Ru3Ag2NiAl2 (P4/mmm)

This crystal was derived from Ru3Ir2NiAl2 (P4/mmm; itself made from RuAl by substitution) by replacing Ir by Ag.

Structure relaxed by PBEsol in the program VASP. Also run on that structure: r2SCAN (Quantum ESPRESSO). Relaxed separately: the machine-learned potential PET-OMat-S.

Computing times, on virtual CPUs of a shared Intel Xeon server
Method | k-points | One run
PBEsol (VASP) | 14×14×3 | not given
r2SCAN (Quantum ESPRESSO) | 14×14×3 | 43 min on 16 CPUs
PET-OMat-S | n/a | under 1 s on 1 CPU
PBEsol+DMFT (w2dynamics) | 12×12×2 | not given
One run is the wall time to compute the 8-atom cell from scratch, at fixed geometry with those k-points, plus any analysis of its bands, orbitals and charges, which differs between methods. DMFT's k-points and times are for primitive cells, which can have fewer atoms, and one run covers its bands and all the iterations of its loop.

A machine-learned potential finds that this structure, once disturbed, distorts and gains at least 15 meV per atom. The density of states is a broadened average over interpolated bands, and can be 20% or more from the value at the Fermi level itself. Bulk Ru3Ag2NiAl2 was computed with parallel spins. At its relaxed geometry under PBEsol, one antiparallel start ends about 30 meV per magnetic atom higher, and no other order was tried.

data_Ru3Ag2NiAl2
_symmetry_space_group_name_H-M 'P4/mmm'
_symmetry_Int_Tables_number 123
_cell_length_a 2.768
_cell_length_b 2.768
_cell_length_c 14.419
_cell_angle_alpha 90
_cell_angle_beta 90
_cell_angle_gamma 90
loop_
_atom_site_label
_atom_site_fract_x
_atom_site_fract_y
_atom_site_fract_z
Al1 0 0 0.3942
Ni1 0.5 0.5 0.5
Ru1 0.5 0.5 0
Ru2 0.5 0.5 0.2809
Ag1 0 0 0.14

At 0 K, PET-OMat-S finds it unstable, with imaginary vibration in a supercell of 32 atoms (down to 74i cm⁻¹). In PBEsol it is unstable against its elements.

Property | PBEsol | PET-OMat-S | r2SCAN
Formation energy (eV/atom) | 0.075 | 0.067 | n/a
Spin moment per atom (μB) | 0.24 | n/a | 0.56
Volume per atom (Å³) | 13.81 | 14.45 | n/a
Bulk modulus (GPa) | n/a | 150 | n/a
Density of states at E_F (states/eV per atom) | 1.06 | n/a | 0.53

It has no band gap in PBEsol, and the states at the Fermi level are mainly Ru d. Dynamical mean-field theory (PBEsol+DMFT in w2dynamics; U = 8.5 eV and J = 0.93 eV on Ni d; U = 4.7 eV and J = 0.62 eV on Ru d) describes the paramagnet at 600 K. Such results depend on U and J. The paramagnet is a Fermi liquid. It has a mass enhancement of 1.4 and no large unscreened d moment.